Relaxed structures: KBiAlTaO6

In KBiAlTaO6, a fraction x of the K atoms was replaced by Li. Every composition used one cell of 20 atoms with 2 of these sites, and the atoms and the lattice relaxed.

KBiAlTaO6 (P4mm), relaxed in PBE (VASP):
{"group": "P4mm", "cell": {"a": 3.962, "c": 7.827}, "sites": [["Al", "1a", 0, 0, 0.5033], ["Bi", "1b", 0.5, 0.5, 0.3015], ["K", "1b", 0.5, 0.5, 0.7441], ["O", "1a", 0, 0, 0.253], ["O", "1a", 0, 0, 0.7424], ["O", "2c", 0, 0.5, 0.004], ["O", "2c", 0, 0.5, 0.4776], ["Ta", "1a", 0, 0, 0.9926]]}

LiBiAlTaO6 (P4mm), relaxed in PBE (VASP):
{"group": "P4mm", "cell": {"a": 3.943, "c": 7.787}, "sites": [["Al", "1a", 0, 0, 0.5022], ["Bi", "1b", 0.5, 0.5, 0.3086], ["Li", "1b", 0.5, 0.5, 0.8326], ["O", "1a", 0, 0, 0.2408], ["O", "1a", 0, 0, 0.7334], ["O", "2c", 0, 0.5, 0.4725], ["O", "2c", 0, 0.5, 0.9789], ["Ta", "1a", 0, 0, 0.9798]]}
